Relaxed structures from a DFT study of F on Sb's site in GaSb (F-43m); neutral, F relaxed off the site, like an interstitial beside a vacancy

They can include metastable forms, forms that only their symmetry keeps from distorting, and reference structures, such as a clean host or a free molecule. Many lattices were held, and may come from another functional.

A supercell with the defect (1 F, 32 Ga and 31 Sb atoms), relaxed in r2SCAN:
64
Lattice="0 12.2716 0 -12.2716 0 0 0 0 12.2716" pbc="T T T"
Ga -3.031 3.059 0.02
Ga -12.153 12.049 0.122
Ga -9.716 3.133 0.512
F -10.74 0.223 1.537
Sb -4.602 1.537 1.536
Sb -1.49 4.621 1.507
Sb -10.737 7.65 1.535
Sb -4.602 7.641 1.535
Sb -7.631 10.683 1.468
Sb -7.715 4.619 1.564
Sb -1.573 10.682 1.602
Ga -11.766 3.134 2.564
Ga -9.324 12.047 2.95
Ga -3.01 0.079 3.098
Ga -6.173 3.058 3.051
Ga -3.065 6.095 3.082
Ga -9.148 6.204 3.125
Ga -0.022 9.13 3.089
Ga -6.087 9.223 3.085
Sb -1.301 1.669 4.371
Sb -7.797 1.494 4.476
Sb -10.708 4.619 4.56
Sb -4.615 4.565 4.601
Sb -1.562 7.635 4.633
Sb -7.627 7.73 4.647
Sb -10.808 10.682 4.641
Sb -4.569 10.79 4.601
Ga -6.178 0.022 6.097
Ga -0.029 0.079 6.08
Ga -2.985 3.037 6.053
Ga -9.221 3.057 6.101
Ga -6.126 6.121 6.148
Ga -0.012 6.092 6.134
Ga -3.076 9.222 6.145
Ga -9.189 9.225 6.187
Sb -1.533 10.791 7.64
Sb -10.738 1.536 7.671
Sb -4.604 1.551 7.673
Sb -7.673 4.565 7.66
Sb -1.533 4.563 7.684
Sb -10.738 7.64 7.67
Sb -4.602 7.671 7.671
Sb -7.674 10.791 7.705
Ga -3.028 0.024 9.247
Ga -12.253 3.058 9.242
Ga -9.192 6.096 9.21
Ga -3.079 6.121 9.195
Ga -6.129 9.222 9.196
Ga -0.017 9.223 9.154
Ga -9.177 0.079 9.265
Ga -6.223 3.037 9.291
Sb -4.59 4.563 10.742
Sb -7.64 7.636 10.711
Sb -1.578 7.73 10.696
Sb -10.673 10.682 10.701
Sb -4.637 10.791 10.74
Sb -10.765 4.62 10.783
Sb -1.408 1.496 10.866
Sb -7.906 1.671 10.974
Ga -6.194 0.081 12.244
Ga -0.056 6.205 12.216
Ga -6.14 6.093 12.262
Ga -9.183 9.133 12.252
Ga -3.119 9.225 12.256

A supercell with the defect (1 F, 108 Ga and 107 Sb atoms), relaxed in r2SCAN:
216
Lattice="0 18.4074 0 -18.4074 0 0 0 0 18.4074" pbc="T T T"
Ga -6.129 0.014 0.008
Ga -9.219 3.063 0.009
Ga -3.021 3.073 0.017
Ga -12.306 6.128 0.003
Ga -6.124 6.112 -0.001
Ga -15.346 9.21 0.008
Ga -9.203 9.177 0.002
Ga -6.159 12.284 -0.002
Ga -9.226 15.374 0.005
Ga -18.285 18.185 0.128
Ga -15.866 3.124 0.52
F -16.882 0.229 1.541
Sb -10.768 1.536 1.538
Sb -4.574 1.535 1.534
Sb -7.671 4.589 1.535
Sb -1.478 4.624 1.508
Sb -16.874 7.673 1.536
Sb -10.752 7.654 1.541
Sb -4.586 7.651 1.524
Sb -13.797 10.735 1.536
Sb -7.67 10.722 1.533
Sb -1.544 10.736 1.536
Sb -16.874 13.775 1.534
Sb -10.73 13.799 1.531
Sb -4.612 13.8 1.541
Sb -13.783 16.805 1.474
Sb -7.672 16.889 1.538
Sb -13.869 4.624 1.556
Sb -1.566 16.804 1.595
Ga -17.872 3.137 2.527
Ga -15.47 18.184 2.944
Ga -12.327 3.072 3.047
Ga -9.214 0.014 3.064
Ga -2.999 0.063 3.097
Ga -6.123 3.061 3.059
Ga -9.218 6.113 3.067
Ga -3.033 6.128 3.07
Ga -15.29 6.212 3.117
Ga -18.399 9.21 3.062
Ga -12.245 9.226 3.074
Ga -6.134 9.175 3.064
Ga -15.334 12.258 3.073
Ga -9.18 12.281 3.072
Ga -3.087 12.253 3.072
Ga -12.262 15.32 3.083
Ga -0.026 15.257 3.091
Ga -6.117 15.371 3.068
Sb -1.267 1.661 4.332
Sb -13.955 1.502 4.457
Sb -16.852 4.622 4.541
Sb -7.668 1.537 4.6
Sb -10.769 4.582 4.594
Sb -4.575 4.592 4.584
Sb -7.673 7.644 4.599
Sb -13.772 7.73 4.638
Sb -1.531 7.685 4.601
Sb -16.874 10.737 4.613
Sb -4.621 10.722 4.605
Sb -10.713 10.751 4.612
Sb -13.803 13.791 4.609
Sb -7.658 13.832 4.602
Sb -1.563 13.762 4.631
Sb -16.94 16.806 4.632
Sb -10.749 16.882 4.597
Sb -4.569 16.909 4.593
Ga -2.924 3.051 5.993
Ga -12.357 0.01 6.055
Ga -6.117 0.013 6.133
Ga -0.033 0.064 6.067
Ga -15.361 3.073 6.086
Ga -9.218 3.064 6.126
Ga -12.27 6.136 6.14
Ga -6.125 6.113 6.131
Ga -0.001 6.127 6.102
Ga -9.193 9.192 6.139
Ga -3.075 9.202 6.142
Ga -12.259 12.272 6.149
Ga -6.14 12.279 6.135
Ga -15.329 15.321 6.148
Ga -9.204 15.357 6.141
Ga -3.071 15.352 6.138
Ga -15.333 9.229 6.161
Ga -0.003 12.254 6.155
Sb -16.877 1.535 7.642
Sb -10.783 1.524 7.627
Sb -4.528 1.56 7.595
Sb -13.813 4.581 7.646
Sb -1.515 4.591 7.645
Sb -1.529 16.909 7.637
Sb -7.672 4.587 7.666
Sb -16.864 7.652 7.655
Sb -10.732 7.661 7.677
Sb -4.603 7.656 7.67
Sb -7.668 10.737 7.67
Sb -1.539 10.724 7.687
Sb -13.798 10.752 7.698
Sb -16.881 13.802 7.68
Sb -10.734 13.818 7.679
Sb -4.603 13.81 7.671
Sb -13.816 16.882 7.666
Sb -7.663 16.89 7.67
Ga -15.349 0.015 9.196
Ga -9.221 0.01 9.189
Ga -3.066 0.015 9.186
Ga -18.399 3.061 9.193
Ga -12.281 3.062 9.194
Ga -6.105 3.054 9.172
Ga -15.34 6.113 9.192
Ga -9.199 6.125 9.211
Ga -3.065 6.113 9.192
Ga -18.406 9.176 9.201
Ga -12.269 9.193 9.214
Ga -6.134 9.2 9.202
Ga -15.339 12.285 9.225
Ga -9.202 12.271 9.206
Ga -3.067 12.279 9.208
Ga -6.137 15.346 9.205
Ga -12.271 15.356 9.209
Ga -0.001 15.372 9.185
Sb -13.813 1.536 10.744
Sb -7.671 1.539 10.739
Sb -1.532 1.536 10.737
Sb -16.875 4.59 10.74
Sb -10.744 4.587 10.739
Sb -4.599 4.587 10.738
Sb -13.808 7.644 10.736
Sb -1.533 7.644 10.74
Sb -7.671 7.668 10.739
Sb -16.873 10.723 10.736
Sb -10.739 10.738 10.741
Sb -4.602 10.737 10.736
Sb -7.67 13.808 10.739
Sb -1.534 13.833 10.727
Sb -16.877 16.89 10.739
Sb -10.743 16.89 10.749
Sb -4.602 16.89 10.731
Sb -13.811 13.832 10.756
Ga -0.004 12.282 12.248
Ga -18.404 0.014 12.282
Ga -12.28 0.012 12.292
Ga -6.121 0.01 12.288
Ga -15.348 3.064 12.287
Ga -9.238 3.051 12.303
Ga -3.061 3.063 12.284
Ga -12.278 6.112 12.285
Ga -6.144 6.124 12.266
Ga 0 6.115 12.285
Ga -15.341 9.18 12.27
Ga -9.207 9.201 12.275
Ga -3.072 9.192 12.261
Ga -12.273 12.28 12.271
Ga -6.138 12.271 12.271
Ga -9.202 15.347 12.27
Ga -15.346 15.372 12.292
Ga -3.074 15.357 12.272
Sb -16.88 1.539 13.834
Sb -13.825 4.592 13.836
Sb -7.673 4.586 13.81
Sb -1.531 4.586 13.834
Sb -16.881 7.657 13.817
Sb -10.739 7.656 13.806
Sb -4.611 7.662 13.8
Sb -13.801 10.722 13.791
Sb -7.673 10.738 13.807
Sb -1.544 10.751 13.78
Sb -16.87 13.798 13.799
Sb -10.739 13.815 13.807
Sb -4.612 13.818 13.802
Sb -13.82 16.908 13.843
Sb -7.681 16.891 13.81
Sb -1.529 16.882 13.816
Sb -4.56 1.523 13.851
Sb -10.817 1.556 13.883
Ga -9.224 0.015 15.346
Ga -6.127 3.062 15.347
Ga -9.218 6.111 15.345
Ga -3.072 6.141 15.338
Ga -12.266 9.199 15.335
Ga -6.148 9.193 15.337
Ga -0.006 9.228 15.313
Ga -15.336 12.251 15.321
Ga -9.202 12.28 15.341
Ga -3.083 12.271 15.326
Ga -0.017 15.319 15.329
Ga -12.273 15.352 15.339
Ga -6.141 15.357 15.339
Ga -2.987 0.009 15.424
Ga -15.323 0.06 15.406
Ga -18.391 3.077 15.391
Ga -15.342 6.132 15.371
Ga -12.419 3.044 15.487
Sb -1.568 7.732 16.84
Sb -13.776 13.758 16.846
Sb -16.816 16.804 16.85
Sb -7.675 1.536 16.881
Sb -16.897 4.628 16.931
Sb -10.768 4.591 16.893
Sb -4.578 4.583 16.877
Sb -7.669 7.642 16.875
Sb -13.81 7.684 16.878
Sb -16.874 10.735 16.866
Sb -10.721 10.722 16.869
Sb -4.631 10.753 16.866
Sb -7.689 13.833 16.879
Sb -1.542 13.789 16.87
Sb -10.775 16.909 16.883
Sb -4.598 16.881 16.883
Sb -1.39 1.503 17.02
Sb -14.074 1.641 17.14
Ga -12.339 0.059 18.387
Ga -0.048 6.213 18.359
Ga -3.093 9.23 18.401
Ga -12.251 12.25 18.405
Ga -0.006 12.256 18.402
Ga -15.315 15.254 18.381
Ga -3.083 15.318 18.394

A supercell with the defect (1 F, 32 Ga and 31 Sb atoms), relaxed in HSE06 with r2SCAN's correction to the forces for the k-mesh:
64
Lattice="0 12.2056 0 -12.2056 0 0 0 0 12.2056" pbc="T T T"
Ga -3.02 3.036 0.021
Ga -12.105 11.973 0.11
Ga -9.661 3.136 0.505
F -10.69 0.22 1.525
Sb -4.582 1.526 1.528
Sb -1.49 4.597 1.497
Sb -10.685 7.608 1.529
Sb -4.583 7.598 1.528
Sb -7.593 10.624 1.459
Sb -7.675 4.597 1.561
Sb -1.572 10.619 1.594
Ga -11.712 3.132 2.555
Ga -9.268 11.974 2.946
Ga -6.145 3.036 3.038
Ga -3.001 0.073 3.08
Ga -3.056 6.058 3.064
Ga -9.105 6.171 3.112
Ga -0.03 9.077 3.077
Ga -6.059 9.172 3.069
Sb -1.305 1.655 4.352
Sb -7.754 1.48 4.459
Sb -10.654 4.595 4.539
Sb -4.595 4.536 4.578
Sb -1.561 7.586 4.61
Sb -7.589 7.688 4.624
Sb -10.752 10.62 4.619
Sb -4.548 10.728 4.579
Ga -0.032 0.075 6.049
Ga -2.974 3.017 6.023
Ga -6.145 0.017 6.07
Ga -9.176 3.036 6.069
Ga -6.097 6.086 6.115
Ga -0.015 6.058 6.105
Ga -3.063 9.167 6.113
Ga -9.143 9.171 6.156
Sb -10.684 1.526 7.631
Sb -4.583 1.54 7.633
Sb -7.637 4.538 7.618
Sb -1.528 4.535 7.644
Sb -10.684 7.599 7.631
Sb -4.582 7.628 7.632
Sb -1.528 10.729 7.598
Sb -7.636 10.729 7.666
Ga -3.066 6.084 9.145
Ga -0.019 9.171 9.107
Ga -3.021 0.017 9.194
Ga -9.13 0.078 9.216
Ga -12.194 3.036 9.195
Ga -6.191 3.022 9.24
Ga -9.149 6.058 9.159
Ga -6.102 9.167 9.151
Sb -1.575 7.687 10.636
Sb -10.617 10.622 10.643
Sb -4.568 4.537 10.687
Sb -10.717 4.597 10.725
Sb -7.606 7.588 10.654
Sb -4.616 10.728 10.685
Sb -1.411 1.48 10.804
Sb -7.863 1.665 10.912
Ga -6.166 0.079 12.177
Ga -6.111 6.059 12.198
Ga -0.062 6.173 12.153
Ga -9.138 9.079 12.187
Ga -3.108 9.169 12.192

A supercell with the defect (1 F, 32 Ga and 31 Sb atoms), relaxed in PBEsol with r2SCAN's correction to the forces for the k-mesh:
64
Lattice="0 12.2541 0 -12.2541 0 0 0 0 12.2541" pbc="T T T"
Ga -3.031 3.056 0.028
Ga -12.144 12.029 0.123
Ga -9.708 3.092 0.512
F -10.724 0.255 1.529
Sb -4.598 1.53 1.535
Sb -1.48 4.598 1.521
Sb -10.729 7.63 1.537
Sb -4.597 7.616 1.534
Sb -7.617 10.666 1.459
Sb -7.721 4.602 1.557
Sb -1.585 10.665 1.611
Ga -11.72 3.086 2.525
Ga -6.176 3.046 3.043
Ga -9.313 12.029 2.95
Ga -3.003 0.093 3.109
Ga -3.062 6.075 3.084
Ga -9.143 6.188 3.129
Ga -0.03 9.11 3.09
Ga -6.077 9.207 3.079
Sb -1.286 1.708 4.345
Sb -7.794 1.489 4.475
Sb -10.716 4.596 4.541
Sb -4.622 4.552 4.592
Sb -1.57 7.618 4.635
Sb -7.621 7.723 4.643
Sb -10.807 10.668 4.643
Sb -4.564 10.776 4.594
Ga -2.985 3.034 6.042
Ga -6.173 0.025 6.087
Ga -0.046 0.097 6.064
Ga -9.22 3.056 6.091
Ga -6.126 6.112 6.142
Ga -0.022 6.072 6.126
Ga -3.079 9.211 6.143
Ga -9.185 9.215 6.184
Sb -7.666 4.554 7.648
Sb -1.53 10.78 7.625
Sb -10.725 1.53 7.662
Sb -4.596 1.551 7.659
Sb -1.533 4.547 7.682
Sb -10.725 7.616 7.658
Sb -4.599 7.656 7.662
Sb -7.664 10.778 7.697
Ga -0.019 9.207 9.135
Ga -3.025 0.026 9.235
Ga -12.237 3.044 9.237
Ga -9.184 6.077 9.204
Ga -3.081 6.108 9.187
Ga -6.126 9.205 9.185
Ga -9.161 0.084 9.257
Ga -6.216 3.027 9.277
Sb -4.588 4.552 10.728
Sb -7.634 7.621 10.698
Sb -1.583 7.723 10.679
Sb -10.657 10.664 10.679
Sb -4.637 10.778 10.722
Sb -10.751 4.604 10.779
Sb -1.413 1.49 10.857
Sb -7.902 1.686 10.963
Ga -6.193 0.088 12.221
Ga -6.142 6.075 12.248
Ga -0.067 6.191 12.202
Ga -9.178 9.115 12.239
Ga -3.127 9.213 12.242
